Ba5Se3STe (Cm)

This crystal was modelled from Sr5Se4Te (I4/m) by replacing Sr by Ba, then replacing 25% of the Se by S in an ordered pattern.

VASP relaxed the cell in HSE06, with PBE PAW potentials (S, Se, Te_GW, Ba_sv_GW), a 520 eV cutoff, Gaussian smearing of 0.02 eV, 25% exact exchange screened at 0.2 1/Å, and energies, forces and stresses corrected to twice the k-points along each axis by r2SCAN's change. A copy was also relaxed with r2SCAN (VASP) and the machine-learned potential PET-OMAD-S.

Computing times, on virtual CPUs of a shared Intel Xeon server
Method | k-points | One run
HSE06 (VASP) | 2×2×2 | not given
r2SCAN (VASP) | 4×4×4 | not given
TASK (GPAW) | 4×4×4 | 7.2 min on 6 CPUs
PBE0 (VASP) | 2×2×2 | not given
PET-OMAD-S | n/a | under 1 s on 1 CPU
One run is the wall time to compute the 10-atom cell from scratch, at fixed geometry with those k-points, plus any analysis of its bands, orbitals and charges, which differs between methods. Semilocal runs correct the energies, forces and stresses of HSE06 (VASP) for a coarse k-mesh, and a single run's time leaves them out.

Spin-orbit coupling is left out of the properties listed below, though the crystal holds Te. The formation energy's elemental references include the S8 molecule. The HSE06 k-mesh is coarse, which can put its gap about 0.1 eV off.

The crystal is monoclinic (Cm). Its primitive cell in POSCAR format:
Ba5Se3STe
1.0
-5.2761 5.2766 3.3464
5.2761 -5.2766 3.3464
5.2613 5.2619 -3.3464
S Se Ba Te
1 3 5 1
Direct
0.1021 0.6987 0.8008
0.8969 0.2998 0.1967
0.3013 0.1038 0.4051
0.6981 0.8978 0.5959
0.0028 0.9949 0.9977
0.189 0.3999 0.5889
0.8143 0.6079 0.4223
0.605 0.1909 0.7958
0.3886 0.8061 0.1947
0.5019 0.5002 0.0021

At 0 K, PET-OMAD-S finds no imaginary vibration in a supercell of 80 atoms.

Property | Method and value
Band gap (eV) | HSE06 gives 2.69, r2SCAN gives 2.25
Formation energy (eV/atom) | HSE06 gives −2.229, r2SCAN gives −2.322, PET-OMAD-S gives −1.973
Volume per atom (Å³) | HSE06 gives 37.16, r2SCAN gives 37.43, PET-OMAD-S gives 35.93
Bulk modulus (GPa) | PET-OMAD-S gives 37

In HSE06 the gap is indirect; the valence edge is mainly Te p and Se p; the conduction edge is mainly Ba d.